Relaxed structures: AgHgSI

In AgHgSI, one I atom in 8 (6-fold site) was replaced by Se or Te. All runs used one cell of 32 atoms, in which the atoms and the lattice relaxed.

AgHgSI (Pmma), relaxed in r2SCAN (VASP):
{"group": "Pmma", "cell": {"a": 10.291, "b": 4.656, "c": 9.974}, "sites": [["Ag", "4j", 0.0694, 0.5, 0.2906], ["Hg", "2a", 0, 0, 0], ["Hg", "2e", 0.25, 0, 0.7386], ["I", "2f", 0.25, 0.5, 0.036], ["I", "2f", 0.25, 0.5, 0.5052], ["S", "4i", 0.0171, 0, 0.7597]]}

AgHgSI (Pmma), relaxed in PBEsol (VASP):
{"group": "Pmma", "cell": {"a": 9.76, "b": 4.546, "c": 10.152}, "sites": [["Ag", "4i", 0.0928, 0, 0.7171], ["Hg", "2b", 0, 0.5, 0], ["Hg", "2f", 0.25, 0.5, 0.2707], ["I", "2e", 0.25, 0, 0.488], ["I", "2e", 0.25, 0, 0.9732], ["S", "4j", 0.0057, 0.5, 0.2375]]}

Se substituting for I (6-fold site) in AgHgSI (Pmma), 1 in 8, spin-polarized, relaxed in r2SCAN (VASP):
32
Lattice="0 -9.3015 0 9.9205 0 0.0134 0.0142 4.6508 10.1658" pbc="T T T"
Hg 0.183 -7.123 0.021
Hg 4.905 -7.013 0.012
Hg 4.905 -2.289 0.012
Hg 0.183 -2.179 0.021
I 2.468 -4.651 0.288
Se 2.267 0 0.444
S 5.038 -7.019 2.414
S 9.838 -6.999 2.449
S 5.038 -2.282 2.414
S 9.838 -2.303 2.449
Hg 7.437 -7.065 2.645
Hg 7.437 -2.237 2.645
Ag 3.827 0 2.595
Ag 0.952 0 2.799
Ag 0.766 -4.651 2.907
Ag 4.233 -4.651 2.879
I 7.458 -4.651 4.912
I 2.511 -4.651 5.141
I 7.468 0 5.058
I 2.543 0 5.19
Ag 5.891 -4.651 7.248
Ag 9.114 -4.651 7.198
Ag 5.786 0 7.338
Hg 2.489 -2.353 7.441
Ag 9.069 0 7.416
Hg 2.489 2.352 7.441
S 4.868 -2.359 7.774
S 0.112 -2.347 7.765
S 0.112 2.347 7.765
S 4.868 2.359 7.774
I 7.464 -4.651 9.881
I 7.445 0 9.947

Se substituting for I (6-fold site) in AgHgSI (Pmma), 1 in 8, spin-polarized, relaxed in PBEsol (VASP):
32
Lattice="0 -9.0621 0 9.6841 0 -0.0072 -0.0073 4.5311 10.1411" pbc="T T T"
Hg 0.235 -6.99 0.032
Hg 0.235 -2.073 0.032
I 2.403 -4.531 0.226
Se 2.285 0 0.441
S 4.867 -6.817 2.396
S 9.647 -6.801 2.438
S 9.647 -2.262 2.438
S 4.867 -2.245 2.396
Ag 3.788 0 2.637
Hg 7.256 -6.847 2.681
Hg 7.256 -2.216 2.681
Ag 3.923 -4.531 2.783
Ag 0.968 0 2.78
Ag 0.889 -4.531 2.861
I 7.267 -4.531 4.876
I 7.295 0 5.015
I 2.464 -4.531 5.156
I 2.47 0 5.17
Ag 5.75 -4.531 7.197
Ag 8.752 -4.531 7.216
Hg 2.398 -2.274 7.326
Ag 5.732 0 7.337
Hg 2.398 2.274 7.326
Ag 8.736 0 7.435
S 4.77 -2.292 7.728
S 4.77 2.292 7.728
S 0.039 -2.291 7.758
S 0.039 2.29 7.758
I 7.259 -4.531 9.864
I 7.231 0 9.938
Hg 4.754 -2.345 10.131
Hg 4.754 2.345 10.131

Te substituting for I (6-fold site) in AgHgSI (Pmma), 1 in 8, spin-polarized, relaxed in r2SCAN (VASP):
{"group": "Amm2", "cell": {"a": 9.964, "b": 9.314, "c": 20.355}, "sites": [["Ag", "4c", 0.1644, 0, 0.8563], ["Ag", "4c", 0.1687, 0, 0.3601], ["Ag", "4c", 0.324, 0, 0.6436], ["Ag", "4c", 0.3554, 0, 0.1348], ["Hg", "4d", 0, 0.2431, 0.1311], ["Hg", "4e", 0.5, 0.2473, 0.8667], ["Hg", "8f", 0.2583, 0.2452, 0.0009], ["I", "2a", 0, 0, 0.2478], ["I", "2a", 0, 0, 0.4874], ["I", "2a", 0, 0, 0.7433], ["I", "2a", 0, 0, 0.9856], ["I", "2b", 0.5, 0, 0.2568], ["I", "2b", 0.5, 0, 0.5151], ["I", "2b", 0.5, 0, 0.7534], ["S", "8f", 0.2404, 0.2475, 0.1195], ["S", "8f", 0.2604, 0.2485, 0.8821], ["Te", "2b", 0.5, 0, 0.0152]]}

Te substituting for I (6-fold site) in AgHgSI (Pmma), 1 in 8, spin-polarized, relaxed in PBEsol (VASP):
{"group": "Amm2", "cell": {"a": 9.722, "b": 9.06, "c": 20.353}, "sites": [["Ag", "4c", 0.1549, 0, 0.3625], ["Ag", "4c", 0.156, 0, 0.8574], ["Ag", "4c", 0.3437, 0, 0.6405], ["Ag", "4c", 0.3542, 0, 0.1356], ["Hg", "4d", 0, 0.2477, 0.1344], ["Hg", "4e", 0.5, 0.2495, 0.8624], ["Hg", "8f", 0.2612, 0.2405, 0.0008], ["I", "2a", 0, 0, 0.2465], ["I", "2a", 0, 0, 0.4888], ["I", "2a", 0, 0, 0.7431], ["I", "2a", 0, 0, 0.9868], ["I", "2b", 0.5, 0, 0.256], ["I", "2b", 0.5, 0, 0.5125], ["I", "2b", 0.5, 0, 0.7552], ["S", "8f", 0.2452, 0.2496, 0.1196], ["S", "8f", 0.2557, 0.2488, 0.8819], ["Te", "2b", 0.5, 0, 0.016]]}
